Relaxed structures: AlB2As3

In AlB2As3 at 16 GPa, every Al atom was replaced by Sc, In or Sb. Each began in the structure of AlB2As3, and the atoms and the lattice relaxed at 16 GPa within its symmetry.

ScB2As3 (Cmc21), at 16 GPa, relaxed in r2SCAN (VASP):
{"group": "Cmc2_1", "cell": {"a": 3.253, "b": 20.511, "c": 5.306}, "sites": [["As", "4a", 0, 0.0899, 0.404], ["As", "4a", 0, 0.1875, 0.8865], ["As", "4a", 0, 0.4512, 0.4004], ["B", "4a", 0, 0.0954, 0.0251], ["B", "4a", 0, 0.4566, 0.025], ["Sc", "4a", 0, 0.2146, 0.3841]]}

ScB2As3 (Cmc21), at 16 GPa, relaxed in PBE (VASP):
{"group": "Cmc2_1", "cell": {"a": 3.251, "b": 20.592, "c": 5.307}, "sites": [["As", "4a", 0, 0.0902, 0.409], ["As", "4a", 0, 0.1873, 0.8784], ["As", "4a", 0, 0.451, 0.4053], ["B", "4a", 0, 0.0965, 0.0283], ["B", "4a", 0, 0.4568, 0.0286], ["Sc", "4a", 0, 0.2143, 0.3754]]}

InB2As3 (Cmc21), at 16 GPa, relaxed in r2SCAN (VASP):
{"group": "Cmc2_1", "cell": {"a": 3.183, "b": 21.332, "c": 5.414}, "sites": [["As", "4a", 0, 0.083, 0.3643], ["As", "4a", 0, 0.1892, 0.9457], ["As", "4a", 0, 0.4509, 0.3636], ["B", "4a", 0, 0.0935, 0.9959], ["B", "4a", 0, 0.4605, 0.9948], ["In", "4a", 0, 0.2021, 0.4607]]}

InB2As3 (Cmc21), at 16 GPa, relaxed in PBE (VASP):
{"group": "Cmc2_1", "cell": {"a": 3.189, "b": 21.523, "c": 5.426}, "sites": [["As", "4a", 0, 0.083, 0.3638], ["As", "4a", 0, 0.1887, 0.9481], ["As", "4a", 0, 0.4511, 0.3627], ["B", "4a", 0, 0.0934, 0.9949], ["B", "4a", 0, 0.4608, 0.9939], ["In", "4a", 0, 0.2019, 0.4617]]}

SbB2As3 (Cmc21), at 16 GPa, relaxed in r2SCAN (VASP):
{"group": "Cmc2_1", "cell": {"a": 3.124, "b": 22.306, "c": 5.461}, "sites": [["As", "4a", 0, 0.0844, 0.1338], ["As", "4a", 0, 0.1741, 0.5688], ["As", "4a", 0, 0.4577, 0.1323], ["B", "4a", 0, 0.0858, 0.5022], ["B", "4a", 0, 0.458, 0.4996], ["Sb", "4a", 0, 0.1986, 0.0383]]}

SbB2As3 (Cmc21), at 16 GPa, relaxed in PBE (VASP):
{"group": "Cmc2_1", "cell": {"a": 3.135, "b": 22.334, "c": 5.476}, "sites": [["As", "4a", 0, 0.0853, 0.3675], ["As", "4a", 0, 0.1744, 0.9311], ["As", "4a", 0, 0.4578, 0.3683], ["B", "4a", 0, 0.0857, 0.9989], ["B", "4a", 0, 0.4576, 0.001], ["Sb", "4a", 0, 0.2009, 0.4583]]}
